Relaxed structures: ZrGeTe4

In ZrGeTe4 at 1.5 GPa, every Ge atom was replaced by Si, Ti, Sn or Pb. Each began in the structure of ZrGeTe4, and the atoms and the lattice relaxed at 1.5 GPa within its symmetry.

ZrSiTe4 (Cmc21), at 1.5 GPa, relaxed in r2SCAN+rVV10 (VASP):
{"group": "Cmc2_1", "cell": {"a": 3.949, "b": 15.66, "c": 10.897}, "sites": [["Si", "4a", 0, 0.2692, 0.7941], ["Te", "4a", 0, 0.1229, 0.2641], ["Te", "4a", 0, 0.2176, 0.5667], ["Te", "4a", 0, 0.4007, 0.2976], ["Te", "4a", 0, 0.4865, 0.5179], ["Zr", "4a", 0, 0.1524, 0.9859]]}

ZrSiTe4 (Cmc21), at 1.5 GPa, relaxed in rev-vdW-DF2 (VASP):
{"group": "Cmc2_1", "cell": {"a": 3.934, "b": 15.501, "c": 10.854}, "sites": [["Si", "4a", 0, 0.2693, 0.7962], ["Te", "4a", 0, 0.12, 0.2644], ["Te", "4a", 0, 0.2171, 0.5652], ["Te", "4a", 0, 0.4004, 0.2952], ["Te", "4a", 0, 0.4898, 0.5187], ["Zr", "4a", 0, 0.1505, 0.9865]]}

ZrTiTe4 (Cmc21), at 1.5 GPa, relaxed in r2SCAN+rVV10 (VASP):
{"group": "Cmc2_1", "cell": {"a": 3.747, "b": 14.838, "c": 12.151}, "sites": [["Te", "4a", 0, 0.1005, 0.2618], ["Te", "4a", 0, 0.2234, 0.5494], ["Te", "4a", 0, 0.3635, 0.31], ["Te", "4a", 0, 0.4822, 0.0406], ["Ti", "4a", 0, 0.2691, 0.7543], ["Zr", "4a", 0, 0.1227, 0.0101]]}

ZrTiTe4 (Cmc21), at 1.5 GPa, relaxed in rev-vdW-DF2 (VASP):
{"group": "Cmc2_1", "cell": {"a": 3.711, "b": 14.795, "c": 11.744}, "sites": [["Te", "4a", 0, 0.0954, 0.2651], ["Te", "4a", 0, 0.2226, 0.5466], ["Te", "4a", 0, 0.3667, 0.3044], ["Te", "4a", 0, 0.4785, 0.0387], ["Ti", "4a", 0, 0.2713, 0.7611], ["Zr", "4a", 0, 0.1234, 0.0103]]}

ZrSnTe4 (Cmc21), at 1.5 GPa, relaxed in r2SCAN+rVV10 (VASP):
{"group": "Cmc2_1", "cell": {"a": 4.045, "b": 15.941, "c": 11.344}, "sites": [["Sn", "4a", 0, 0.2764, 0.8012], ["Te", "4a", 0, 0.1059, 0.2533], ["Te", "4a", 0, 0.223, 0.5596], ["Te", "4a", 0, 0.4014, 0.3065], ["Te", "4a", 0, 0.4884, 0.5154], ["Zr", "4a", 0, 0.1477, 0.9902]]}

ZrSnTe4 (Cmc21), at 1.5 GPa, relaxed in rev-vdW-DF2 (VASP):
{"group": "Cmc2_1", "cell": {"a": 4.026, "b": 15.779, "c": 11.325}, "sites": [["Sn", "4a", 0, 0.2773, 0.8033], ["Te", "4a", 0, 0.1021, 0.2523], ["Te", "4a", 0, 0.2221, 0.5588], ["Te", "4a", 0, 0.4013, 0.3048], ["Te", "4a", 0, 0.4914, 0.5163], ["Zr", "4a", 0, 0.1463, 0.9908]]}

ZrPbTe4 (Cmc21), at 1.5 GPa, relaxed in r2SCAN+rVV10 (VASP):
{"group": "Cmc2_1", "cell": {"a": 4.066, "b": 15.979, "c": 11.567}, "sites": [["Pb", "4a", 0, 0.2852, 0.8097], ["Te", "4a", 0, 0.0951, 0.244], ["Te", "4a", 0, 0.2259, 0.5608], ["Te", "4a", 0, 0.3972, 0.309], ["Te", "4a", 0, 0.4896, 0.5086], ["Zr", "4a", 0, 0.1464, 0.9941]]}

ZrPbTe4 (Cmc21), at 1.5 GPa, relaxed in rev-vdW-DF2 (VASP):
{"group": "Cmc2_1", "cell": {"a": 4.049, "b": 15.747, "c": 11.562}, "sites": [["Pb", "4a", 0, 0.2888, 0.8133], ["Te", "4a", 0, 0.0895, 0.2413], ["Te", "4a", 0, 0.2239, 0.5632], ["Te", "4a", 0, 0.3946, 0.3068], ["Te", "4a", 0, 0.4919, 0.5076], ["Zr", "4a", 0, 0.1464, 0.9941]]}
